Relaxed structures: CdZn2O3

In CdZn2O3, every Zn atom was replaced by Mg or Co. Each began in the structure of CdZn2O3, and the atoms and the lattice relaxed within its symmetry.

CdZn2O3 (P3m1), relaxed in r2SCAN (our DFT code):
{"group": "P3m1", "cell": {"a": 3.306, "c": 8.329}, "sites": [["Cd", "1a", 0, 0, 0.6742], ["O", "1a", 0, 0, 0.9377], ["O", "1b", "1/3", "2/3", 0.2477], ["O", "1c", "2/3", "1/3", 0.555], ["Zn", "1b", "1/3", "2/3", 0.0128], ["Zn", "1c", "2/3", "1/3", 0.3226]]}

CdZn2O3 (P3m1), relaxed in PBEsol (our DFT code):
{"group": "P3m1", "cell": {"a": 3.3, "c": 8.31}, "sites": [["Cd", "1a", 0, 0, 0.6745], ["O", "1a", 0, 0, 0.9375], ["O", "1b", "1/3", "2/3", 0.2478], ["O", "1c", "2/3", "1/3", 0.5553], ["Zn", "1b", "1/3", "2/3", 0.0123], ["Zn", "1c", "2/3", "1/3", 0.3226]]}

CdZn2O3 (P3m1), relaxed in AM05+U (VASP):
{"group": "P3m1", "cell": {"a": 3.228, "c": 8.221}, "sites": [["Cd", "1a", 0, 0, 0.6772], ["O", "1a", 0, 0, 0.9436], ["O", "1b", "1/3", "2/3", 0.2461], ["O", "1c", "2/3", "1/3", 0.5467], ["Zn", "1b", "1/3", "2/3", 0.0163], ["Zn", "1c", "2/3", "1/3", 0.3201]]}

CdZn2O3 (P3m1), relaxed in TM (VASP):
{"group": "P3m1", "cell": {"a": 3.312, "c": 8.424}, "sites": [["Cd", "1a", 0, 0, 0.6756], ["O", "1a", 0, 0, 0.9378], ["O", "1b", "1/3", "2/3", 0.2475], ["O", "1c", "2/3", "1/3", 0.5526], ["Zn", "1b", "1/3", "2/3", 0.015], ["Zn", "1c", "2/3", "1/3", 0.3215]]}

CdZn2O3 (P3m1), relaxed in r2SCAN+rVV10 (our DFT code):
{"group": "P3m1", "cell": {"a": 3.292, "c": 8.312}, "sites": [["Cd", "1a", 0, 0, 0.6747], ["O", "1a", 0, 0, 0.9377], ["O", "1b", "1/3", "2/3", 0.2476], ["O", "1c", "2/3", "1/3", 0.5546], ["Zn", "1b", "1/3", "2/3", 0.0129], ["Zn", "1c", "2/3", "1/3", 0.3225]]}

CdZn2O3 (P3m1), relaxed in HSE06 (our DFT code):
{"group": "P3m1", "cell": {"a": 3.325, "c": 8.319}, "sites": [["Cd", "1a", 0, 0, 0.6726], ["O", "1a", 0, 0, 0.9362], ["O", "1b", "1/3", "2/3", 0.2482], ["O", "1c", "2/3", "1/3", 0.5576], ["Zn", "1b", "1/3", "2/3", 0.0121], ["Zn", "1c", "2/3", "1/3", 0.3233]]}

CdZn2O3 (P3m1), relaxed in ωB97X (VASP):
{"group": "P3m1", "cell": {"a": 3.352, "c": 8.366}, "sites": [["Cd", "1a", 0, 0, 0.6716], ["O", "1a", 0, 0, 0.9359], ["O", "1b", "1/3", "2/3", 0.2485], ["O", "1c", "2/3", "1/3", 0.5583], ["Zn", "1b", "1/3", "2/3", 0.0122], ["Zn", "1c", "2/3", "1/3", 0.3235]]}

CdMg2O3 (P3m1), relaxed in r2SCAN (our DFT code):
{"group": "P3m1", "cell": {"a": 3.315, "c": 8.344}, "sites": [["Cd", "1a", 0, 0, 0.6753], ["Mg", "1b", "1/3", "2/3", 0.0105], ["Mg", "1c", "2/3", "1/3", 0.323], ["O", "1a", 0, 0, 0.9386], ["O", "1b", "1/3", "2/3", 0.2461], ["O", "1c", "2/3", "1/3", 0.5564]]}

CdMg2O3 (P3m1), relaxed in PBEsol (our DFT code):
{"group": "P3m1", "cell": {"a": 3.32, "c": 8.323}, "sites": [["Cd", "1a", 0, 0, 0.6755], ["Mg", "1b", "1/3", "2/3", 0.0092], ["Mg", "1c", "2/3", "1/3", 0.3231], ["O", "1a", 0, 0, 0.9381], ["O", "1b", "1/3", "2/3", 0.2462], ["O", "1c", "2/3", "1/3", 0.5579]]}

CdMg2O3 (P3m1), relaxed in TM (VASP):
{"group": "P3m1", "cell": {"a": 3.31, "c": 8.399}, "sites": [["Cd", "1a", 0, 0, 0.6775], ["Mg", "1b", "1/3", "2/3", 0.0111], ["Mg", "1c", "2/3", "1/3", 0.3221], ["O", "1a", 0, 0, 0.9404], ["O", "1b", "1/3", "2/3", 0.2453], ["O", "1c", "2/3", "1/3", 0.5537]]}

CdMg2O3 (P3m1), relaxed in r2SCAN+rVV10 (our DFT code):
{"group": "P3m1", "cell": {"a": 3.304, "c": 8.33}, "sites": [["Cd", "1a", 0, 0, 0.6757], ["Mg", "1b", "1/3", "2/3", 0.0105], ["Mg", "1c", "2/3", "1/3", 0.323], ["O", "1a", 0, 0, 0.9386], ["O", "1b", "1/3", "2/3", 0.246], ["O", "1c", "2/3", "1/3", 0.5561]]}

CdMg2O3 (P3m1), relaxed in HSE06 (our DFT code):
{"group": "P3m1", "cell": {"a": 3.323, "c": 8.318}, "sites": [["Cd", "1a", 0, 0, 0.674], ["Mg", "1b", "1/3", "2/3", 0.0104], ["Mg", "1c", "2/3", "1/3", 0.3234], ["O", "1a", 0, 0, 0.9379], ["O", "1b", "1/3", "2/3", 0.2467], ["O", "1c", "2/3", "1/3", 0.5577]]}

CdMg2O3 (P3m1), relaxed in ωB97X (VASP):
{"group": "P3m1", "cell": {"a": 3.348, "c": 8.356}, "sites": [["Cd", "1a", 0, 0, 0.6729], ["Mg", "1b", "1/3", "2/3", 0.011], ["Mg", "1c", "2/3", "1/3", 0.3239], ["O", "1a", 0, 0, 0.9376], ["O", "1b", "1/3", "2/3", 0.247], ["O", "1c", "2/3", "1/3", 0.5576]]}

CdCo2O3 (P3m1), spin-polarized, not the ground state, relaxed in r2SCAN (our DFT code):
{"group": "P3m1", "cell": {"a": 3.308, "c": 8.285}, "sites": [["Cd", "1a", 0, 0, 0.6752], ["Co", "1b", "1/3", "2/3", 0.0123], ["Co", "1c", "2/3", "1/3", 0.3216], ["O", "1a", 0, 0, 0.9399], ["O", "1b", "1/3", "2/3", 0.2476], ["O", "1c", "2/3", "1/3", 0.5535]]}

CdCo2O3 (P3m1), spin-polarized, not the ground state, relaxed in PBEsol (our DFT code):
{"group": "P3m1", "cell": {"a": 3.244, "c": 8.156}, "sites": [["Cd", "1a", 0, 0, 0.6772], ["Co", "1b", "1/3", "2/3", 0.0139], ["Co", "1c", "2/3", "1/3", 0.3124], ["O", "1a", 0, 0, 0.9519], ["O", "1b", "1/3", "2/3", 0.2506], ["O", "1c", "2/3", "1/3", 0.544]]}

CdCo2O3 (P3m1), spin-polarized, not the ground state, relaxed in AM05+U (VASP):
{"group": "P3m1", "cell": {"a": 3.315, "c": 8.287}, "sites": [["Cd", "1a", 0, 0, 0.6753], ["Co", "1b", "1/3", "2/3", 0.0119], ["Co", "1c", "2/3", "1/3", 0.3216], ["O", "1a", 0, 0, 0.9396], ["O", "1b", "1/3", "2/3", 0.2474], ["O", "1c", "2/3", "1/3", 0.5541]]}

CdCo2O3 (P3m1), spin-polarized, not the ground state, relaxed in TM (VASP):
{"group": "P3m1", "cell": {"a": 3.297, "c": 8.337}, "sites": [["Cd", "1a", 0, 0, 0.6774], ["Co", "1b", "1/3", "2/3", 0.0134], ["Co", "1c", "2/3", "1/3", 0.32], ["O", "1a", 0, 0, 0.9429], ["O", "1b", "1/3", "2/3", 0.2475], ["O", "1c", "2/3", "1/3", 0.5488]]}

CdCo2O3 (P3m1), spin-polarized, not the ground state, relaxed in r2SCAN+rVV10 (our DFT code):
{"group": "P3m1", "cell": {"a": 3.293, "c": 8.267}, "sites": [["Cd", "1a", 0, 0, 0.6758], ["Co", "1b", "1/3", "2/3", 0.0123], ["Co", "1c", "2/3", "1/3", 0.3214], ["O", "1a", 0, 0, 0.9402], ["O", "1b", "1/3", "2/3", 0.2475], ["O", "1c", "2/3", "1/3", 0.5529]]}

CdCo2O3 (P3m1), spin-polarized, not the ground state, relaxed in HSE06 (our DFT code):
{"group": "P3m1", "cell": {"a": 3.337, "c": 8.298}, "sites": [["Cd", "1a", 0, 0, 0.673], ["Co", "1b", "1/3", "2/3", 0.0111], ["Co", "1c", "2/3", "1/3", 0.3232], ["O", "1a", 0, 0, 0.9366], ["O", "1b", "1/3", "2/3", 0.248], ["O", "1c", "2/3", "1/3", 0.5582]]}
